Relaxed structures: BaIrGa2

The crystal structure of BaIrGa2 was changed from Cmcm to Cmmm, R-3m or P63/mmc. The composition was held, and the atoms and the lattice relaxed within each structure's symmetry.

BaIrGa2 (Cmcm), relaxed in PBEsol (GPAW):
{"group": "Cmcm", "cell": {"a": 4.199, "b": 11.835, "c": 7.323}, "sites": [["Ba", "4c", 0, 0.0506, 0.75], ["Ga", "8f", 0, 0.3202, 0.5573], ["Ir", "4c", 0, 0.2159, 0.25]]}

BaIrGa2 (Cmmm), relaxed in PBEsol (GPAW):
{"group": "Cmmm", "cell": {"a": 4.39, "b": 18.808, "c": 4.412}, "sites": [["Ba", "4i", 0, 0.3563, 0], ["Ga", "2a", 0, 0, 0], ["Ga", "2c", 0, 0.5, 0.5], ["Ga", "4j", 0, 0.2071, 0.5], ["Ir", "4j", 0, 0.0727, 0.5]]}

BaIrGa2 (R-3m), relaxed in PBEsol (GPAW):
{"group": "R-3m", "cell": {"a": 4.289, "c": 17.487}, "sites": [["Ba", "3a", 0, 0, 0], ["Ga", "6c", 0, 0, 0.201], ["Ir", "3b", 0, 0, 0.5]]}

BaIrGa2 (P63/mmc), relaxed in PBEsol (GPAW):
{"group": "P6_3/mmc", "cell": {"a": 4.284, "c": 11.677}, "sites": [["Ba", "2c", "1/3", "2/3", 0.25], ["Ga", "4f", "1/3", "2/3", 0.5522], ["Ir", "2a", 0, 0, 0]]}
